Relaxed structures: KMgF3

In KMgF3, one Mg atom in 7 was replaced by Al, Zn or Sb. All runs used one cell of 35 atoms, in which the atoms and the lattice relaxed.

Al substituting for Mg in KMgF3 (Pm-3m), 1 in 7, relaxed in PBEsol (VASP):
{"group": "R-3", "cell": {"a": 15.001, "c": 6.944}, "sites": [["Al", "3a", 0, 0, 0], ["F", "9d", 0, 0.5, 0.5], ["F", "18f", 0.0228, 0.912, 0.8454], ["F", "18f", 0.0258, 0.407, 0.8329], ["F", "18f", 0.0698, 0.2118, 0.5009], ["K", "3b", 0, 0, 0.5], ["K", "18f", 0.0485, 0.8064, 0.169], ["Mg", "18f", 0.0484, 0.8099, 0.666]]}

Zn substituting for Mg in KMgF3 (Pm-3m), 1 in 7, relaxed in PBEsol (VASP):
{"group": "R-3", "cell": {"a": 14.948, "c": 6.92}, "sites": [["F", "9d", 0, 0.5, 0.5], ["F", "18f", 0.0239, 0.4044, 0.8348], ["F", "18f", 0.0241, 0.9032, 0.8303], ["F", "18f", 0.0717, 0.215, 0.5], ["K", "3b", 0, 0, 0.5], ["K", "18f", 0.0474, 0.8103, 0.166], ["Mg", "18f", 0.048, 0.8086, 0.6644], ["Zn", "3a", 0, 0, 0]]}

Sb substituting for Mg in KMgF3 (Pm-3m), 1 in 7, spin-polarized, relaxed in PBEsol (VASP):
{"group": "R-3", "cell": {"a": 15.455, "c": 6.882}, "sites": [["F", "9d", 0, 0.5, 0.5], ["F", "18f", 0.0168, 0.3984, 0.8482], ["F", "18f", 0.0175, 0.8773, 0.8559], ["F", "18f", 0.0713, 0.2111, 0.5034], ["K", "3b", 0, 0, 0.5], ["K", "18f", 0.0499, 0.8055, 0.1691], ["Mg", "18f", 0.0479, 0.8055, 0.6612], ["Sb", "3a", 0, 0, 0]]}
